Relaxed structures: Hf4CoNi3Ge4

Biaxial strain was applied to Hf4CoNi3Ge4 in the (001) plane. Positive strain is tensile. The atoms and the rest of the lattice relaxed, so that the only stress is the imposed one.

Hf4CoNi3Ge4 (I-42m), -2% biaxial strain in the (001) plane, relaxed in r2SCAN (VASP):
{"group": "I-42m", "cell": {"a": 5.252, "c": 12.927}, "sites": [["Co", "2b", 0, 0, 0.5], ["Ge", "8i", 0.25, 0.25, 0.6195], ["Hf", "8i", 0.2487, 0.2487, 0.3347], ["Ni", "2a", 0, 0, 0], ["Ni", "4c", 0, 0.5, 0]]}

Hf4CoNi3Ge4 (I-42m), -2% biaxial strain in the (001) plane, relaxed in PBEsol (VASP):
{"group": "I-42m", "cell": {"a": 5.226, "c": 12.877}, "sites": [["Co", "2b", 0, 0, 0.5], ["Ge", "8i", 0.2498, 0.2498, 0.6198], ["Hf", "8i", 0.2489, 0.2489, 0.3342], ["Ni", "2a", 0, 0, 0], ["Ni", "4c", 0, 0.5, 0]]}

Hf4CoNi3Ge4 (I-42m), -1% biaxial strain in the (001) plane, relaxed in r2SCAN (VASP):
{"group": "I-42m", "cell": {"a": 5.306, "c": 12.83}, "sites": [["Co", "2b", 0, 0, 0.5], ["Ge", "8i", 0.2499, 0.2499, 0.1197], ["Hf", "8i", 0.2485, 0.2485, 0.3364], ["Ni", "2a", 0, 0, 0], ["Ni", "4c", 0, 0.5, 0]]}

Hf4CoNi3Ge4 (I-42m), -1% biaxial strain in the (001) plane, relaxed in PBEsol (VASP):
{"group": "I-42m", "cell": {"a": 5.28, "c": 12.781}, "sites": [["Co", "2b", 0, 0, 0.5], ["Ge", "8i", 0.2499, 0.2499, 0.62], ["Hf", "8i", 0.2488, 0.2488, 0.336], ["Ni", "2a", 0, 0, 0], ["Ni", "4c", 0, 0.5, 0]]}

Hf4CoNi3Ge4 (I-42m), +1% biaxial strain in the (001) plane, relaxed in r2SCAN (VASP):
{"group": "I-42m", "cell": {"a": 5.413, "c": 12.638}, "sites": [["Co", "2b", 0, 0, 0.5], ["Ge", "8i", 0.2495, 0.2495, 0.1202], ["Hf", "8i", 0.2481, 0.2481, 0.3399], ["Ni", "2a", 0, 0, 0], ["Ni", "4c", 0, 0.5, 0]]}

Hf4CoNi3Ge4 (I-42m), +1% biaxial strain in the (001) plane, relaxed in PBEsol (VASP):
{"group": "I-42m", "cell": {"a": 5.386, "c": 12.592}, "sites": [["Co", "2b", 0, 0, 0.5], ["Ge", "8i", 0.2498, 0.2498, 0.1203], ["Hf", "8i", 0.2485, 0.2485, 0.3393], ["Ni", "2a", 0, 0, 0], ["Ni", "4c", 0, 0.5, 0]]}

Hf4CoNi3Ge4 (I-42m), +2% biaxial strain in the (001) plane, relaxed in r2SCAN (VASP):
{"group": "I-42m", "cell": {"a": 5.467, "c": 12.541}, "sites": [["Co", "2b", 0, 0, 0.5], ["Ge", "8i", 0.2493, 0.2493, 0.1204], ["Hf", "8i", 0.2479, 0.2479, 0.3416], ["Ni", "2a", 0, 0, 0], ["Ni", "4c", 0, 0.5, 0]]}

Hf4CoNi3Ge4 (I-42m), +2% biaxial strain in the (001) plane, relaxed in PBEsol (VASP):
{"group": "I-42m", "cell": {"a": 5.44, "c": 12.497}, "sites": [["Co", "2b", 0, 0, 0.5], ["Ge", "8i", 0.2497, 0.2497, 0.1203], ["Hf", "8i", 0.2483, 0.2483, 0.341], ["Ni", "2a", 0, 0, 0], ["Ni", "4c", 0, 0.5, 0]]}

Hf4CoNi3Ge4 (I-42m), +2% biaxial strain in the (001) plane, other dimensions held, relaxed in r2SCAN (VASP):
{"group": "I-42m", "cell": {"a": 5.467, "c": 12.734}, "sites": [["Co", "2b", 0, 0, 0.5], ["Ge", "8i", 0.2494, 0.2494, 0.1201], ["Hf", "8i", 0.2479, 0.2479, 0.3411], ["Ni", "2a", 0, 0, 0], ["Ni", "4c", 0, 0.5, 0]]}

Hf4CoNi3Ge4 (I-42m), +2% biaxial strain in the (001) plane, other dimensions held, relaxed in PBEsol (VASP):
{"group": "I-42m", "cell": {"a": 5.44, "c": 12.687}, "sites": [["Co", "2b", 0, 0, 0.5], ["Ge", "8i", 0.2498, 0.2498, 0.1201], ["Hf", "8i", 0.2484, 0.2484, 0.3404], ["Ni", "2a", 0, 0, 0], ["Ni", "4c", 0, 0.5, 0]]}
